Relaxed structures: Mg2SSe

In Mg2SSe, one Se atom in 8 was replaced by Br, Sb or Te. All runs used one cell of 32 atoms, in which the atoms and the lattice relaxed.

Br substituting for Se in Mg2SSe (P-4m2), 1 in 8, relaxed in r2SCAN (VASP):
{"group": "I-42m", "cell": {"a": 11.64, "c": 11.631}, "sites": [["Br", "2a", 0, 0, 0], ["Mg", "8i", 0.1267, 0.1267, 0.6305], ["Mg", "8i", 0.1365, 0.1365, 0.145], ["Mg", "16j", 0.1248, 0.3744, 0.3674], ["S", "16j", 0.0021, 0.2503, 0.7491], ["Se", "2b", 0, 0, 0.5], ["Se", "4c", 0, 0.5, 0], ["Se", "8i", 0.2489, 0.2489, 0.9978]]}

Br substituting for Se in Mg2SSe (P-4m2), 1 in 8, relaxed in PBE (VASP):
{"group": "I-42m", "cell": {"a": 11.745, "c": 11.762}, "sites": [["Br", "2a", 0, 0, 0], ["Mg", "8i", 0.1256, 0.1256, 0.6307], ["Mg", "8i", 0.1345, 0.1345, 0.1443], ["Mg", "16j", 0.1241, 0.3756, 0.3677], ["S", "16j", 0.0018, 0.2505, 0.7489], ["Se", "2b", 0, 0, 0.5], ["Se", "4c", 0, 0.5, 0], ["Se", "8i", 0.2489, 0.2489, 0.9984]]}

Sb substituting for Se in Mg2SSe (P-4m2), 1 in 8, spin-polarized, relaxed in r2SCAN (VASP):
{"group": "I-42m", "cell": {"a": 11.601, "c": 11.782}, "sites": [["Mg", "8i", 0.1253, 0.1253, 0.6293], ["Mg", "8i", 0.1307, 0.1307, 0.1466], ["Mg", "16j", 0.1216, 0.3731, 0.8709], ["S", "16j", 0.0005, 0.2541, 0.7436], ["Sb", "2a", 0, 0, 0], ["Se", "2b", 0, 0, 0.5], ["Se", "4c", 0, 0.5, 0], ["Se", "8i", 0.2485, 0.2485, 0.0007]]}

Sb substituting for Se in Mg2SSe (P-4m2), 1 in 8, spin-polarized, relaxed in PBE (VASP):
{"group": "I-42m", "cell": {"a": 11.689, "c": 11.884}, "sites": [["Mg", "8i", 0.1254, 0.1254, 0.6295], ["Mg", "8i", 0.1304, 0.1304, 0.1467], ["Mg", "16j", 0.1216, 0.3731, 0.8706], ["S", "16j", 0.0006, 0.254, 0.7436], ["Sb", "2a", 0, 0, 0], ["Se", "2b", 0, 0, 0.5], ["Se", "4c", 0, 0.5, 0], ["Se", "8i", 0.2483, 0.2483, 0.0007]]}

Te substituting for Se in Mg2SSe (P-4m2), 1 in 8, relaxed in r2SCAN (VASP):
{"group": "I-42m", "cell": {"a": 11.662, "c": 11.63}, "sites": [["Mg", "8i", 0.1238, 0.1238, 0.6316], ["Mg", "8i", 0.1326, 0.1326, 0.1395], ["Mg", "16j", 0.1234, 0.3746, 0.8699], ["S", "16j", 0, 0.2525, 0.2526], ["Se", "2b", 0, 0, 0.5], ["Se", "4c", 0, 0.5, 0], ["Se", "8i", 0.2478, 0.2478, 0.4998], ["Te", "2a", 0, 0, 0]]}

Te substituting for Se in Mg2SSe (P-4m2), 1 in 8, relaxed in PBE (VASP):
{"group": "I-42m", "cell": {"a": 11.752, "c": 11.724}, "sites": [["Mg", "8i", 0.1239, 0.1239, 0.6318], ["Mg", "8i", 0.1324, 0.1324, 0.1397], ["Mg", "16j", 0.1234, 0.3747, 0.8697], ["S", "16j", 0, 0.2524, 0.7474], ["Se", "2b", 0, 0, 0.5], ["Se", "4c", 0, 0.5, 0], ["Se", "8i", 0.2479, 0.2479, 0.4998], ["Te", "2a", 0, 0, 0]]}
